Relaxed structures: Sc4PdAg3

In Sc4PdAg3, every Pd atom was replaced by Li, Rh or Pt. Each began in the structure of Sc4PdAg3, and the atoms and the lattice relaxed within its symmetry.

Sc4PdAg3 (P4/mmm), relaxed in PBEsol (our DFT code):
{"group": "P4/mmm", "cell": {"a": 3.333, "c": 13.575}, "sites": [["Ag", "1d", 0.5, 0.5, 0.5], ["Ag", "2h", 0.5, 0.5, 0.2459], ["Pd", "1c", 0.5, 0.5, 0], ["Sc", "2g", 0, 0, 0.1172], ["Sc", "2g", 0, 0, 0.3723]]}

Sc4PdAg3 (P4/mmm), relaxed in MS-B86bl (VASP):
{"group": "P4/mmm", "cell": {"a": 3.383, "c": 13.722}, "sites": [["Ag", "1d", 0.5, 0.5, 0.5], ["Ag", "2h", 0.5, 0.5, 0.246], ["Pd", "1c", 0.5, 0.5, 0], ["Sc", "2g", 0, 0, 0.1174], ["Sc", "2g", 0, 0, 0.3724]]}

Sc4PdAg3 (P4/mmm), relaxed in HSE06 (our DFT code):
{"group": "P4/mmm", "cell": {"a": 3.399, "c": 13.627}, "sites": [["Ag", "1d", 0.5, 0.5, 0.5], ["Ag", "2h", 0.5, 0.5, 0.2461], ["Pd", "1c", 0.5, 0.5, 0], ["Sc", "2g", 0, 0, 0.1165], ["Sc", "2g", 0, 0, 0.3717]]}

Sc4LiAg3 (P4/mmm), relaxed in PBEsol (our DFT code):
{"group": "P4/mmm", "cell": {"a": 3.401, "c": 13.519}, "sites": [["Ag", "1d", 0.5, 0.5, 0.5], ["Ag", "2h", 0.5, 0.5, 0.2494], ["Li", "1c", 0.5, 0.5, 0], ["Sc", "2g", 0, 0, 0.1289], ["Sc", "2g", 0, 0, 0.376]]}

Sc4LiAg3 (P4/mmm), relaxed in MS-B86bl (VASP):
{"group": "P4/mmm", "cell": {"a": 3.453, "c": 13.727}, "sites": [["Ag", "1d", 0.5, 0.5, 0.5], ["Ag", "2h", 0.5, 0.5, 0.2495], ["Li", "1c", 0.5, 0.5, 0], ["Sc", "2g", 0, 0, 0.129], ["Sc", "2g", 0, 0, 0.3761]]}

Sc4LiAg3 (P4/mmm), relaxed in HSE06 (our DFT code):
{"group": "P4/mmm", "cell": {"a": 3.464, "c": 13.624}, "sites": [["Ag", "1d", 0.5, 0.5, 0.5], ["Ag", "2h", 0.5, 0.5, 0.2495], ["Li", "1c", 0.5, 0.5, 0], ["Sc", "2g", 0, 0, 0.1292], ["Sc", "2g", 0, 0, 0.3761]]}

Sc4RhAg3 (P4/mmm), relaxed in PBEsol (our DFT code):
{"group": "P4/mmm", "cell": {"a": 3.3, "c": 13.603}, "sites": [["Ag", "1d", 0.5, 0.5, 0.5], ["Ag", "2h", 0.5, 0.5, 0.2432], ["Rh", "1c", 0.5, 0.5, 0], ["Sc", "2g", 0, 0, 0.113], ["Sc", "2g", 0, 0, 0.3707]]}

Sc4RhAg3 (P4/mmm), relaxed in MS-B86bl (VASP):
{"group": "P4/mmm", "cell": {"a": 3.343, "c": 13.783}, "sites": [["Ag", "1d", 0.5, 0.5, 0.5], ["Ag", "2h", 0.5, 0.5, 0.2435], ["Rh", "1c", 0.5, 0.5, 0], ["Sc", "2g", 0, 0, 0.114], ["Sc", "2g", 0, 0, 0.3711]]}

Sc4RhAg3 (P4/mmm), relaxed in HSE06 (our DFT code) (doubtful: this method may have relaxed the cell to another structure than the given one):
{"group": "P4/mmm", "cell": {"a": 3.274, "c": 14.344}, "sites": [["Ag", "1d", 0.5, 0.5, 0.5], ["Ag", "2h", 0.5, 0.5, 0.243], ["Rh", "1c", 0.5, 0.5, 0], ["Sc", "2g", 0, 0, 0.1115], ["Sc", "2g", 0, 0, 0.3726]]}

Sc4PtAg3 (P4/mmm), relaxed in PBEsol (our DFT code):
{"group": "P4/mmm", "cell": {"a": 3.335, "c": 13.521}, "sites": [["Ag", "1d", 0.5, 0.5, 0.5], ["Ag", "2h", 0.5, 0.5, 0.2455], ["Pt", "1c", 0.5, 0.5, 0], ["Sc", "2g", 0, 0, 0.1157], ["Sc", "2g", 0, 0, 0.3718]]}

Sc4PtAg3 (P4/mmm), relaxed in MS-B86bl (VASP):
{"group": "P4/mmm", "cell": {"a": 3.38, "c": 13.667}, "sites": [["Ag", "1d", 0.5, 0.5, 0.5], ["Ag", "2h", 0.5, 0.5, 0.2453], ["Pt", "1c", 0.5, 0.5, 0], ["Sc", "2g", 0, 0, 0.1157], ["Sc", "2g", 0, 0, 0.3719]]}

Sc4PtAg3 (P4/mmm), relaxed in HSE06 (our DFT code):
{"group": "P4/mmm", "cell": {"a": 3.388, "c": 13.648}, "sites": [["Ag", "1d", 0.5, 0.5, 0.5], ["Ag", "2h", 0.5, 0.5, 0.2453], ["Pt", "1c", 0.5, 0.5, 0], ["Sc", "2g", 0, 0, 0.1142], ["Sc", "2g", 0, 0, 0.372]]}
